Co2Ir2C (P4/mmm)

This crystal was built from Co4C (Pm-3m; itself made from Mn4N by substitution) by replacing 50% of the Co by Ir in an ordered pattern.

PBE: plane-wave DFT (VASP), gave the structure
PET-OMat-S: machine-learned potential, relaxed for itself
r2SCAN: meta-GGA DFT (our DFT code), at the PBE geometry

Computing times, on virtual CPUs of a shared Intel Xeon (Granite Rapids) server
Method | k-points | One run
PBE (VASP) | 10×10×10 | not given
r2SCAN (our DFT code) | 10×10×10 | 2.5 min on 2 CPUs
PET-OMat-S | n/a | under 1 s on 1 CPU
One run is the wall time to compute the 5-atom cell from scratch, at fixed geometry with those k-points, plus any analysis of its bands, orbitals and charges, which differs between methods.

A machine-learned potential finds that this structure, once disturbed, distorts and gains at least 97 meV per atom. The formation energy's elemental references include diamond-cubic C. Bulk Co2Ir2C was computed with parallel spins. At its relaxed geometry under PBE, the lower of two antiparallel starts ends within 15 meV per magnetic atom, so the true order is left open.

The crystal is tetragonal (P4/mmm). Its primitive cell in extended XYZ format, in Å:
5
Lattice="3.8771 0 0 0 3.8771 0 0 0 3.9648" pbc="T T T"
C 1.939 1.939 1.982
Ir 0 0 0
Ir 1.939 1.939 0
Co 1.939 0 1.982
Co 0 1.939 1.982

Formation energy (eV/atom): PBE gives 0.375, PET-OMat-S gives 0.381
Spin moment per atom (μB): PBE gives 0.86, r2SCAN gives 1.04
Volume per atom (Å³): PBE gives 11.92, PET-OMat-S gives 11.81
Bulk modulus (GPa): PET-OMat-S gives 234

It has no band gap in PBE, and the states at the Fermi level are mainly Co d and Ir d. LDA in our DFT code disagrees on the spin moment per atom, giving 0.00 μB.

At 0 K, PET-OMat-S finds it unstable, with imaginary vibration at the zone centre (down to 121i cm⁻¹). In PBE it is unstable against its elements.